Relaxed structures: CrSiTe3

In CrSiTe3, every Te atom was replaced by S or Se. Each began in the structure of CrSiTe3, and the atoms and the lattice relaxed within its symmetry.

CrSiTe3 (R-3), spin-polarized, relaxed in r2SCAN+rVV10 (VASP):
{"group": "R-3", "cell": {"a": 6.814, "c": 20.908}, "sites": [["Cr", "6c", 0, 0, 0.334], ["Si", "6c", 0, 0, 0.0544], ["Te", "18f", 0.0023, 0.641, 0.9175]]}

CrSiS3 (R-3), spin-polarized, not the ground state, relaxed in rev-vdW-DF2 (VASP):
{"group": "R-3", "cell": {"a": 5.919, "c": 18.351}, "sites": [["Cr", "6c", 0, 0, 0.334], ["S", "18f", 0.0021, 0.3596, 0.9168], ["Si", "6c", 0, 0, 0.0605]]}

CrSiSe3 (R-3), spin-polarized, relaxed in rev-vdW-DF2 (VASP):
{"group": "R-3", "cell": {"a": 6.254, "c": 19.287}, "sites": [["Cr", "6c", 0, 0, 0.334], ["Se", "18f", 0.0021, 0.363, 0.916], ["Si", "6c", 0, 0, 0.0582]]}
